Crystal record: BeZn2STeSe (C2)

This crystal was built from BeZn2SSe2 (Imm2; itself made from ZnSe by substitution) by replacing 50% of the Se by Te in an ordered pattern.

r2SCAN: meta-GGA DFT (our DFT code), gave the structure
HSE06: hybrid DFT (our DFT code), at the r2SCAN geometry
PBEsol: plane-wave DFT (our DFT code), relaxed for itself

Computing times, on virtual CPUs of a shared AMD EPYC server
Method | k-points | One run
r2SCAN (our DFT code) | 5×5×5 | 2.2 min on 1 CPU
PBEsol (our DFT code) | 5×5×5 | 86 s on 1 CPU
r2SCAN+D3(BJ) (our DFT code) | 5×5×5 | 82 s on 1 CPU
HSE06 (our DFT code) | 3×3×3 | 59 s on 2 CPUs
DD-PBE0 (VASP) | 3×3×3 | not given
One run is the wall time to compute the 12-atom cell from scratch, at fixed geometry with those k-points, plus any analysis of its bands, orbitals and charges, which differs between methods. One run of DD-PBE0 (VASP) leaves out the run for its permittivity.

Spin-orbit coupling is left out of the properties listed below, though the crystal holds Te. The formation energy's elemental references include the S8 molecule.

The crystal is monoclinic (C2). Its primitive cell in fractional coordinates:
a, b, c = 5.552, 5.543, 8.839 Å; α, β, γ = 71.73°, 89.87°, 89.58°
Be 0.4841 0.8158 0.352
Be 0.0159 0.3322 0.352
S 0.75 0.5113 0.4774
S 0.25 0.0084 0.4832
Zn 0.0008 0.9717 0.0092
Zn 0.4992 0.5191 0.0092
Zn 0.9846 0.6892 0.6368
Zn 0.5154 0.1741 0.6368
Se 0.75 0.8378 0.8244
Se 0.25 0.6501 0.1998
Te 0.25 0.3378 0.8243
Te 0.75 0.1525 0.195

Property | r2SCAN | HSE06 | PBEsol
Band gap (eV) | 2.15 | 2.63 | 1.58
Formation energy (eV/atom) | −0.758 | n/a | −0.609
Volume per atom (Å³) | 21.53 | n/a | 21.07
Mean static permittivity | 9.6 | n/a | 10.1
Bulk modulus (GPa) | n/a | n/a | 67

In r2SCAN the gap is direct in this ordered cell; the valence edge is mainly Te p and Se p.

At 0 K, r2SCAN finds no imaginary vibration at the zone centre. Its r2SCAN energy of mixing from BeZn2SSe2 and BeZn2STe2 in the Imm2 structure is +10 meV/atom.